Relaxed structures: NbVRu2

Films of NbVRu2 with (110) faces were cut to different thicknesses. Each has the bulk's composition, and bare surfaces. Indices refer to the conventional cell of the ordered crystal (P4/mmm). The in-plane lattice was held at the bulk's, and all atoms relaxed.

NbVRu2 (P4/mmm), relaxed in r2SCAN:
{"group": "P4/mmm", "cell": {"a": 2.929, "c": 6.8}, "sites": [["Nb", "1a", 0, 0, 0], ["Ru", "2h", 0.5, 0.5, 0.2854], ["V", "1b", 0, 0, 0.5]]}

NbVRu2 (P4/mmm), relaxed in PBEsol:
{"group": "P4/mmm", "cell": {"a": 2.91, "c": 6.761}, "sites": [["Nb", "1a", 0, 0, 0], ["Ru", "2h", 0.5, 0.5, 0.2841], ["V", "1b", 0, 0, 0.5]]}

NbVRu2 (P4/mmm), relaxed in r2SCAN+rVV10:
{"group": "P4/mmm", "cell": {"a": 2.921, "c": 6.781}, "sites": [["Nb", "1a", 0, 0, 0], ["Ru", "2h", 0.5, 0.5, 0.2852], ["V", "1b", 0, 0, 0.5]]}

The (110) surface of NbVRu2 (P4/mmm), 4.1 Å film, relaxed in r2SCAN:
8
Lattice="6.8001 0 0 0 4.1415 0 0 0 15.0578" pbc="T T F"
Nb 0 2.071 6.532
V 3.4 2.071 6.527
Ru 1.896 0 6.606
Ru 4.904 0 6.606
Nb 0 0 8.526
V 3.4 0 8.531
Ru 1.896 2.071 8.452
Ru 4.904 2.071 8.452

The (110) surface of NbVRu2 (P4/mmm), 4.1 Å film, relaxed in PBEsol:
8
Lattice="6.7609 0 0 0 4.1153 0 0 0 15.0578" pbc="T T F"
Nb 0 2.058 6.531
V 3.38 2.058 6.535
Ru 1.872 0 6.613
Ru 4.889 0 6.613
Ru 1.872 2.058 8.444
Ru 4.889 2.058 8.444
Nb 0 0 8.527
V 3.38 0 8.523

The (110) surface of NbVRu2 (P4/mmm), 4.1 Å film, relaxed in r2SCAN+rVV10:
8
Lattice="6.7805 0 0 0 4.1317 0 0 0 15.0578" pbc="T T F"
Nb 0 2.066 6.512
V 3.39 2.066 6.52
Ru 1.882 0 6.607
Ru 4.898 0 6.607
Nb 0 0 8.546
V 3.39 0 8.538
Ru 1.882 2.066 8.45
Ru 4.898 2.066 8.45

The (110) surface of NbVRu2 (P4/mmm), 6.2 Å film, relaxed in r2SCAN:
12
Lattice="6.8001 0 0 0 4.1415 0 0 0 17.1157" pbc="T T F"
V 3.4 2.071 6.464
Ru 1.906 0 6.579
Ru 4.894 0 6.579
Nb 0 2.071 6.61
Nb 0 0 8.558
V 3.4 0 8.558
Ru 1.958 2.071 8.558
Ru 4.843 2.071 8.558
Ru 1.906 0 10.536
Ru 4.894 0 10.536
Nb 0 2.071 10.506
V 3.4 2.071 10.652

The (110) surface of NbVRu2 (P4/mmm), 6.2 Å film, relaxed in PBEsol:
12
Lattice="6.7609 0 0 0 4.1153 0 0 0 17.1157" pbc="T T F"
V 3.38 2.058 6.478
Ru 1.888 0 6.591
Ru 4.873 0 6.591
Nb 0 2.058 6.606
Nb 0 0 8.558
V 3.38 0 8.558
Ru 1.934 2.058 8.558
Ru 4.826 2.058 8.558
Ru 1.888 0 10.525
Ru 4.873 0 10.525
Nb 0 2.058 10.509
V 3.38 2.058 10.638

The (110) surface of NbVRu2 (P4/mmm), 6.2 Å film, relaxed in r2SCAN+rVV10:
12
Lattice="6.7805 0 0 0 4.1317 0 0 0 17.1157" pbc="T T F"
V 3.39 2.066 6.463
Ru 1.898 0 6.581
Ru 4.882 0 6.581
Nb 0 2.066 6.602
Nb 0 0 8.558
V 3.39 0 8.558
Ru 1.95 2.066 8.558
Ru 4.83 2.066 8.558
Ru 1.898 0 10.535
Ru 4.882 0 10.535
Nb 0 2.066 10.513
V 3.39 2.066 10.653

The (110) surface of NbVRu2 (P4/mmm), 8.2 Å film, relaxed in r2SCAN:
16
Lattice="6.8001 0 0 0 4.1415 0 0 0 19.1735" pbc="T T F"
V 3.4 2.071 6.422
Ru 1.901 0 6.565
Ru 4.899 0 6.565
Nb 0 2.071 6.684
V 3.4 0 8.486
Ru 1.966 2.071 8.558
Ru 4.834 2.071 8.558
Nb 0 0 8.657
Nb 0 2.071 10.516
Ru 1.966 0 10.615
Ru 4.834 0 10.615
V 3.4 2.071 10.687
Nb 0 0 12.49
Ru 1.901 2.071 12.609
Ru 4.899 2.071 12.609
V 3.4 0 12.752

The (110) surface of NbVRu2 (P4/mmm), 8.2 Å film, relaxed in PBEsol:
16
Lattice="6.7609 0 0 0 4.1153 0 0 0 19.1735" pbc="T T F"
V 3.38 2.058 6.441
Ru 1.883 0 6.583
Ru 4.877 0 6.583
Nb 0 2.058 6.685
V 3.38 0 8.493
Ru 1.946 2.058 8.566
Ru 4.815 2.058 8.566
Nb 0 0 8.653
Nb 0 2.058 10.521
Ru 1.946 0 10.607
Ru 4.815 0 10.607
V 3.38 2.058 10.681
Nb 0 0 12.488
Ru 1.883 2.058 12.591
Ru 4.877 2.058 12.591
V 3.38 0 12.733

The (110) surface of NbVRu2 (P4/mmm), 8.2 Å film, relaxed in r2SCAN+rVV10:
16
Lattice="6.7805 0 0 0 4.1317 0 0 0 19.1735" pbc="T T F"
V 3.39 2.066 6.421
Ru 1.893 0 6.569
Ru 4.888 0 6.569
Nb 0 2.066 6.674
V 3.39 0 8.491
Ru 1.958 2.066 8.56
Ru 4.822 2.066 8.56
Nb 0 0 8.655
Nb 0 2.066 10.518
Ru 1.958 0 10.613
Ru 4.822 0 10.613
V 3.39 2.066 10.683
Nb 0 0 12.5
Ru 1.893 2.066 12.605
Ru 4.888 2.066 12.605
V 3.39 0 12.752
